Relaxed structures: Cs2AuI

In Cs2AuI, every I atom was replaced by Cl or Br. Each began in the structure of Cs2AuI, and the atoms and the lattice relaxed within its symmetry.

Cs2AuI (R3m), relaxed in PBEsol (Quantum ESPRESSO):
{"group": "R3m", "cell": {"a": 5.104, "c": 26.505}, "sites": [["Au", "3a", 0, 0, 0.5875], ["Cs", "3a", 0, 0, 0.1773], ["Cs", "3a", 0, 0, 0.9985], ["I", "3a", 0, 0, 0.4213]]}

Cs2AuI (R3m), relaxed in r2SCAN (VASP):
{"group": "R3m", "cell": {"a": 5.209, "c": 27.272}, "sites": [["Au", "3a", 0, 0, 0.412], ["Cs", "3a", 0, 0, 0.0012], ["Cs", "3a", 0, 0, 0.8231], ["I", "3a", 0, 0, 0.579]]}

Cs2AuI (R3m), relaxed in WC (GPAW):
{"group": "R3m", "cell": {"a": 5.127, "c": 26.567}, "sites": [["Au", "3a", 0, 0, 0.4126], ["Cs", "3a", 0, 0, 0.0014], ["Cs", "3a", 0, 0, 0.8229], ["I", "3a", 0, 0, 0.5786]]}

Cs2AuI (R3m), relaxed in SCAN+rVV10 (VASP):
{"group": "R3m", "cell": {"a": 5.122, "c": 26.946}, "sites": [["Au", "3a", 0, 0, 0.5881], ["Cs", "3a", 0, 0, 0.1773], ["Cs", "3a", 0, 0, 0.9983], ["I", "3a", 0, 0, 0.421]]}

Cs2AuCl (R3m), relaxed in PBEsol (Quantum ESPRESSO):
{"group": "R3m", "cell": {"a": 4.789, "c": 25.634}, "sites": [["Au", "3a", 0, 0, 0.4121], ["Cl", "3a", 0, 0, 0.5789], ["Cs", "3a", 0, 0, 0.8315], ["Cs", "3a", 0, 0, 0.9929]]}

Cs2AuCl (R3m), relaxed in r2SCAN (VASP):
{"group": "R3m", "cell": {"a": 4.881, "c": 26.233}, "sites": [["Au", "3a", 0, 0, 0.412], ["Cl", "3a", 0, 0, 0.579], ["Cs", "3a", 0, 0, 0.8319], ["Cs", "3a", 0, 0, 0.9925]]}

Cs2AuCl (R3m), relaxed in WC (GPAW):
{"group": "R3m", "cell": {"a": 4.805, "c": 25.73}, "sites": [["Au", "3a", 0, 0, 0.4122], ["Cl", "3a", 0, 0, 0.5788], ["Cs", "3a", 0, 0, 0.8316], ["Cs", "3a", 0, 0, 0.9928]]}

Cs2AuCl (R3m), relaxed in SCAN+rVV10 (VASP):
{"group": "R3m", "cell": {"a": 4.794, "c": 26.002}, "sites": [["Au", "3a", 0, 0, 0.5881], ["Cl", "3a", 0, 0, 0.4211], ["Cs", "3a", 0, 0, 0.0073], ["Cs", "3a", 0, 0, 0.1681]]}

Cs2AuBr (R3m), relaxed in PBEsol (Quantum ESPRESSO):
{"group": "R3m", "cell": {"a": 4.925, "c": 25.933}, "sites": [["Au", "3a", 0, 0, 0.5878], ["Br", "3a", 0, 0, 0.4212], ["Cs", "3a", 0, 0, 0.0036], ["Cs", "3a", 0, 0, 0.172]]}

Cs2AuBr (R3m), relaxed in r2SCAN (VASP):
{"group": "R3m", "cell": {"a": 5.021, "c": 26.594}, "sites": [["Au", "3a", 0, 0, 0.412], ["Br", "3a", 0, 0, 0.579], ["Cs", "3a", 0, 0, 0.8284], ["Cs", "3a", 0, 0, 0.996]]}

Cs2AuBr (R3m), relaxed in WC (GPAW):
{"group": "R3m", "cell": {"a": 4.945, "c": 26.016}, "sites": [["Au", "3a", 0, 0, 0.5877], ["Br", "3a", 0, 0, 0.4213], ["Cs", "3a", 0, 0, 0.0037], ["Cs", "3a", 0, 0, 0.1719]]}

Cs2AuBr (R3m), relaxed in SCAN+rVV10 (VASP):
{"group": "R3m", "cell": {"a": 4.93, "c": 26.345}, "sites": [["Au", "3a", 0, 0, 0.588], ["Br", "3a", 0, 0, 0.4211], ["Cs", "3a", 0, 0, 0.0038], ["Cs", "3a", 0, 0, 0.1717]]}

Cs2AuBr (R3m), held on the lattice of Cs2AuI, relaxed in HSE06 (VASP):
{"group": "R3m", "cell": {"a": 5.283, "c": 27.585}, "sites": [["Au", "3a", 0, 0, 0.5882], ["Br", "3a", 0, 0, 0.4206], ["Cs", "3a", 0, 0, 0.0055], ["Cs", "3a", 0, 0, 0.1703]]}

Cs2AuBr (R3m), held on the lattice of Cs2AuI, relaxed in PBEsol (Quantum ESPRESSO):
{"group": "R3m", "cell": {"a": 5.104, "c": 26.505}, "sites": [["Au", "3a", 0, 0, 0.4122], ["Br", "3a", 0, 0, 0.5789], ["Cs", "3a", 0, 0, 0.8283], ["Cs", "3a", 0, 0, 0.996]]}

Cs2AuBr (R3m), held on the lattice of Cs2AuI, relaxed in r2SCAN (VASP):
{"group": "R3m", "cell": {"a": 5.209, "c": 27.27}, "sites": [["Au", "3a", 0, 0, 0.5881], ["Br", "3a", 0, 0, 0.4208], ["Cs", "3a", 0, 0, 0.0044], ["Cs", "3a", 0, 0, 0.1713]]}

Cs2AuBr (R3m), held on the lattice of Cs2AuI, relaxed in WC (GPAW):
{"group": "R3m", "cell": {"a": 5.126, "c": 26.566}, "sites": [["Au", "3a", 0, 0, 0.4123], ["Br", "3a", 0, 0, 0.5788], ["Cs", "3a", 0, 0, 0.8283], ["Cs", "3a", 0, 0, 0.996]]}

Cs2AuBr (R3m), held on the lattice of Cs2AuI, relaxed in SCAN+rVV10 (VASP):
{"group": "R3m", "cell": {"a": 5.122, "c": 26.943}, "sites": [["Au", "3a", 0, 0, 0.5881], ["Br", "3a", 0, 0, 0.4212], ["Cs", "3a", 0, 0, 0.0038], ["Cs", "3a", 0, 0, 0.1714]]}
